Relaxed structures: BN

In BN, one B atom in 27 was replaced by Fe or As. All runs used one cell of 54 atoms, in which the atoms and the lattice relaxed.

BN (F-43m), relaxed in r2SCAN-L (VASP):
{"group": "F-43m", "cell": {"a": 3.618}, "sites": [["B", "4a", 0, 0, 0], ["N", "4d", 0.25, 0.25, 0.75]]}

Fe substituting for B in BN (F-43m), 1 in 27, spin-polarized, relaxed in r2SCAN (our DFT code):
{"group": "F-43m", "cell": {"a": 10.948}, "sites": [["B", "16e", 0.1665, 0.1665, 0.3335], ["B", "16e", 0.1666, 0.1666, 0.6666], ["B", "24f", 0, 0, 0.3334], ["B", "48h", 0.0016, 0.1687, 0.1687], ["Fe", "4a", 0, 0, 0], ["N", "4d", 0.25, 0.25, 0.75], ["N", "16e", 0.0833, 0.0833, 0.4167], ["N", "16e", 0.0952, 0.0952, 0.0952], ["N", "24g", 0.083, 0.25, 0.25], ["N", "48h", 0.0831, 0.0831, 0.7499]]}

Fe substituting for B in BN (F-43m), 1 in 27, spin-polarized, relaxed in PBEsol (our DFT code) (doubtful):
{"group": "F-43m", "cell": {"a": 10.908}, "sites": [["B", "16e", 0.1666, 0.1666, 0.6666], ["B", "16e", 0.1666, 0.1666, 0.3334], ["B", "24f", 0, 0, 0.3333], ["B", "48h", 0.0009, 0.1683, 0.1683], ["Fe", "4a", 0, 0, 0], ["N", "4d", 0.25, 0.25, 0.75], ["N", "16e", 0.0833, 0.0833, 0.4167], ["N", "16e", 0.0933, 0.0933, 0.0933], ["N", "24g", 0.0833, 0.25, 0.25], ["N", "48h", 0.0832, 0.0832, 0.7499]]}

Fe substituting for B in BN (F-43m), 1 in 27, spin-polarized, relaxed in r2SCAN-L (VASP):
{"group": "F-43m", "cell": {"a": 10.974}, "sites": [["B", "16e", 0.1665, 0.1665, 0.3335], ["B", "16e", 0.1666, 0.1666, 0.6666], ["B", "24f", 0, 0, 0.3334], ["B", "48h", 0.0015, 0.1687, 0.1687], ["Fe", "4a", 0, 0, 0], ["N", "4d", 0.25, 0.25, 0.75], ["N", "16e", 0.0833, 0.0833, 0.4167], ["N", "16e", 0.0953, 0.0953, 0.0953], ["N", "24g", 0.083, 0.25, 0.25], ["N", "48h", 0.0831, 0.0831, 0.7498]]}

Fe substituting for B in BN (F-43m), 1 in 27, spin-polarized, relaxed in HSE06 (our DFT code):
{"group": "F-43m", "cell": {"a": 10.909}, "sites": [["B", "16e", 0.1666, 0.1666, 0.3334], ["B", "16e", 0.1666, 0.1666, 0.6666], ["B", "24f", 0, 0, 0.3334], ["B", "48h", 0.0016, 0.1689, 0.1689], ["Fe", "4a", 0, 0, 0], ["N", "4d", 0.25, 0.25, 0.75], ["N", "16e", 0.0833, 0.0833, 0.4167], ["N", "16e", 0.0953, 0.0953, 0.0953], ["N", "24g", 0.083, 0.25, 0.25], ["N", "48h", 0.0831, 0.0831, 0.7499]]}

As substituting for B in BN (F-43m), 1 in 27, relaxed in r2SCAN (our DFT code):
{"group": "F-43m", "cell": {"a": 11.002}, "sites": [["As", "4a", 0, 0, 0], ["B", "16e", 0.1665, 0.1665, 0.3335], ["B", "16e", 0.1666, 0.1666, 0.6666], ["B", "24f", 0, 0, 0.3334], ["B", "48h", 0.0024, 0.1698, 0.1698], ["N", "4d", 0.25, 0.25, 0.75], ["N", "16e", 0.0833, 0.0833, 0.4167], ["N", "16e", 0.1002, 0.1002, 0.1002], ["N", "24g", 0.0827, 0.25, 0.25], ["N", "48h", 0.083, 0.083, 0.75]]}

As substituting for B in BN (F-43m), 1 in 27, relaxed in PBEsol (our DFT code):
{"group": "F-43m", "cell": {"a": 10.967}, "sites": [["As", "4a", 0, 0, 0], ["B", "16e", 0.1665, 0.1665, 0.3335], ["B", "16e", 0.1665, 0.1665, 0.6665], ["B", "24f", 0, 0, 0.3337], ["B", "48h", 0.0009, 0.1698, 0.1698], ["N", "4d", 0.25, 0.25, 0.75], ["N", "16e", 0.0833, 0.0833, 0.4167], ["N", "16e", 0.098, 0.098, 0.098], ["N", "24g", 0.083, 0.25, 0.25], ["N", "48h", 0.0831, 0.0831, 0.7499]]}

As substituting for B in BN (F-43m), 1 in 27, relaxed in r2SCAN-L (VASP):
{"group": "F-43m", "cell": {"a": 11.03}, "sites": [["As", "4a", 0, 0, 0], ["B", "16e", 0.1665, 0.1665, 0.3335], ["B", "16e", 0.1666, 0.1666, 0.6666], ["B", "24f", 0, 0, 0.3334], ["B", "48h", 0.0024, 0.1698, 0.1698], ["N", "4d", 0.25, 0.25, 0.75], ["N", "16e", 0.0833, 0.0833, 0.4167], ["N", "16e", 0.1005, 0.1005, 0.1005], ["N", "24g", 0.0826, 0.25, 0.25], ["N", "48h", 0.083, 0.083, 0.75]]}

As substituting for B in BN (F-43m), 1 in 27, relaxed in HSE06 (our DFT code):
{"group": "F-43m", "cell": {"a": 10.968}, "sites": [["As", "4a", 0, 0, 0], ["B", "16e", 0.1666, 0.1666, 0.3334], ["B", "16e", 0.1666, 0.1666, 0.6666], ["B", "24f", 0, 0, 0.3334], ["B", "48h", 0.0028, 0.1698, 0.1698], ["N", "4d", 0.25, 0.25, 0.75], ["N", "16e", 0.0833, 0.0833, 0.4167], ["N", "16e", 0.1011, 0.1011, 0.1011], ["N", "24g", 0.0826, 0.25, 0.25], ["N", "48h", 0.0829, 0.0829, 0.7501]]}
